Relaxed structures: K4HgP2

In K4HgP2, every K atom was replaced by Na, Rb or Cs. Each began in the structure of K4HgP2, and the atoms and the lattice relaxed within its symmetry.

K4HgP2 (R-3m), relaxed in vdW-DF-cx (SIESTA):
{"group": "R-3m", "cell": {"a": 5.53, "c": 27.045}, "sites": [["Hg", "3a", 0, 0, 0], ["K", "6c", 0, 0, 0.2072], ["K", "6c", 0, 0, 0.3859], ["P", "6c", 0, 0, 0.0884]]}

Na4HgP2 (R-3m), relaxed in PBEsol (GPAW):
{"group": "R-3m", "cell": {"a": 4.974, "c": 25.428}, "sites": [["Hg", "3a", 0, 0, 0], ["Na", "6c", 0, 0, 0.2071], ["Na", "6c", 0, 0, 0.4028], ["P", "6c", 0, 0, 0.0939]]}

Na4HgP2 (R-3m), relaxed in vdW-DF-cx (SIESTA):
{"group": "R-3m", "cell": {"a": 4.969, "c": 25.622}, "sites": [["Hg", "3a", 0, 0, 0], ["Na", "6c", 0, 0, 0.2077], ["Na", "6c", 0, 0, 0.3971], ["P", "6c", 0, 0, 0.0934]]}

Rb4HgP2 (R-3m), relaxed in vdW-DF-cx (SIESTA):
{"group": "R-3m", "cell": {"a": 5.749, "c": 27.562}, "sites": [["Hg", "3a", 0, 0, 0], ["P", "6c", 0, 0, 0.0868], ["Rb", "6c", 0, 0, 0.2075], ["Rb", "6c", 0, 0, 0.3817]]}

Cs4HgP2 (R-3m), relaxed in vdW-DF-cx (SIESTA):
{"group": "R-3m", "cell": {"a": 5.965, "c": 27.933}, "sites": [["Cs", "6c", 0, 0, 0.2077], ["Cs", "6c", 0, 0, 0.3774], ["Hg", "3a", 0, 0, 0], ["P", "6c", 0, 0, 0.0855]]}

Rb4HgP2 (R-3m), held on the lattice of K4HgP2, relaxed in r2SCAN (VASP):
{"group": "R-3m", "cell": {"a": 5.654, "c": 27.132}, "sites": [["Hg", "3a", 0, 0, 0], ["P", "6c", 0, 0, 0.0876], ["Rb", "6c", 0, 0, 0.2073], ["Rb", "6c", 0, 0, 0.3852]]}

Rb4HgP2 (R-3m), held on the lattice of K4HgP2, relaxed in PBEsol (GPAW):
{"group": "R-3m", "cell": {"a": 5.592, "c": 26.849}, "sites": [["Hg", "3a", 0, 0, 0], ["P", "6c", 0, 0, 0.0884], ["Rb", "6c", 0, 0, 0.2076], ["Rb", "6c", 0, 0, 0.3865]]}

Rb4HgP2 (R-3m), held on the lattice of K4HgP2, relaxed in vdW-DF-cx (SIESTA):
{"group": "R-3m", "cell": {"a": 5.53, "c": 27.046}, "sites": [["Hg", "3a", 0, 0, 0], ["P", "6c", 0, 0, 0.0879], ["Rb", "6c", 0, 0, 0.2069], ["Rb", "6c", 0, 0, 0.3822]]}
